Relaxed structures: GaAl3P3As

One point defect at a time was put into strained GaAl3P3As: Al vacancy (next to 2 As and 2 P); P vacancy (next to 2 Al and 2 Ga). The perfect cell has 32 atoms. Its lattice was held, and the atoms relaxed.

A neutral Al vacancy (next to 2 As and 2 P) in GaAl3P3As (Cm), under -1% of biaxial strain in the (001) plane (on the ordered crystal's own axes), 32-atom cell, relaxed in PBEsol (VASP):
31
Lattice="7.8014 -3.6965 0.0183 4.4766 3.3662 6.7207 -6.6676 -4.0268 6.6842" pbc="T T T"
Al 3.295 -0.965 1.661
As 6.665 -3.927 2.115
Al 0.047 -2.008 3.373
Al 6.687 -1.807 3.455
P 3.388 -5.059 3.796
P 2.269 -1.325 3.781
P 8.96 -1.303 3.812
Al -3.311 -3.097 4.983
Al 3.365 -3.021 5.036
Al 2.299 0.7 5.039
P 4.545 1.375 5.341
P -1.079 -2.358 5.406
P 5.595 -2.335 5.497
Ga 0.036 -3.996 6.689
Ga -1.069 -0.371 6.679
Ga 5.571 -0.261 6.658
P -4.482 -3.362 7.048
P 2.276 -3.364 7.122
P 1.151 0.335 7.11
P 7.816 0.368 7.136
Al 3.346 -5.093 8.369
Al 2.131 -1.387 8.436
Al 8.864 -1.349 8.388
As 4.487 -0.774 8.819
As -1.174 -3.938 8.856
As -2.034 -1.075 8.868
Al 5.688 -2.522 10.161
P 0.988 -1.724 10.473
Al 2.226 -3.285 11.715
P 4.474 -2.677 12.194
Ga -2.205 -0.711 13.327

A neutral P vacancy (next to 2 Al and 2 Ga) in GaAl3P3As (Cm), under -1% of biaxial strain in the (001) plane (on the ordered crystal's own axes), 32-atom cell, spin-polarized, relaxed in PBEsol (VASP):
31
Lattice="7.8014 -3.6965 0.0183 4.4766 3.3662 6.7207 -6.6676 -4.0268 6.6842" pbc="T T T"
Al 3.328 -1.011 1.66
As 6.769 -4.037 1.895
Al 0.025 -1.992 3.343
Al 6.736 -2.07 3.369
P 3.382 -5.037 3.781
P 2.29 -1.36 3.787
P 8.973 -1.321 3.835
Al -3.286 -3.012 5.035
Al 2.098 0.605 5.033
Al 3.391 -3.047 5.063
P 5.631 -2.405 5.449
P -1.057 -2.337 5.432
Ga 5.535 -0.192 6.373
Ga -1.088 -0.369 6.735
Ga 0.023 -3.989 6.752
P -4.439 -3.367 7.072
P 2.256 -3.358 7.14
P 7.769 0.355 7.109
P 1.142 0.34 7.159
Al 3.328 -5.071 8.382
Al 2.174 -1.377 8.438
Al 8.888 -1.31 8.389
As 4.499 -0.617 8.649
As 5.627 -4.456 8.95
As -1.102 -4.257 8.954
Al 5.609 -2.285 10.063
P 1.089 -1.686 10.557
Al -1.224 -2.357 10.66
Al 2.296 -3.308 11.78
P 4.511 -2.597 12.148
Ga -2.094 -0.775 13.016
